Crystal record: Li4Ag2ZnSi (R3m)

This crystal was derived from Li4Ag2ZnGe (R3m; itself made from Li2AgAl by substitution) by replacing Ge by Si.

VASP relaxed the cell in PBEsol, with PBE PAW potentials (Li_sv, Si, Zn, Ag), a 520 eV cutoff, Gaussian smearing of 0.1 eV. A copy was also relaxed with the machine-learned potential MACE-MPA-0.

Computing times, on virtual CPUs of a shared server
Method | k-points | One run
PBEsol (VASP) | 10×10×10 | 2.8 min on 1 CPU
revTPSS (VASP) | 10×10×10 | 5.5 min on 2 CPUs
MACE-MPA-0 | n/a | under 1 s on 1 CPU
One run is the wall time to compute the 8-atom cell from scratch, at fixed geometry with those k-points, plus any analysis of its bands, orbitals and charges, which differs between methods.

The density of states is a broadened average over interpolated bands, and can be 20% or more from the value at the Fermi level itself.

Trigonal, R3m (No. 160, hexagonal axes), with a = 4.330 Å, c = 21.227 Å
Li 3a (0, 0, 0.1266), 3a (0, 0, 0.7513), 3a (0, 0, 0.6243), 3a (0, 0, 0.2482)
Zn 3a (0, 0, 0.9988)
Si 3a (0, 0, 0.5012)
Ag 3a (0, 0, 0.3781), 3a (0, 0, 0.8715)

At 0 K, MACE-MPA-0 finds no imaginary vibration in a supercell of 32 atoms.

Formation energy (eV/atom): PBEsol gives −0.255, MACE-MPA-0 gives −0.244
Volume per atom (Å³): PBEsol gives 14.36, MACE-MPA-0 gives 15.15
Bulk modulus (GPa): MACE-MPA-0 gives 49
Density of states at E_F (states/eV per atom): PBEsol gives 0.25

It has no band gap in PBEsol.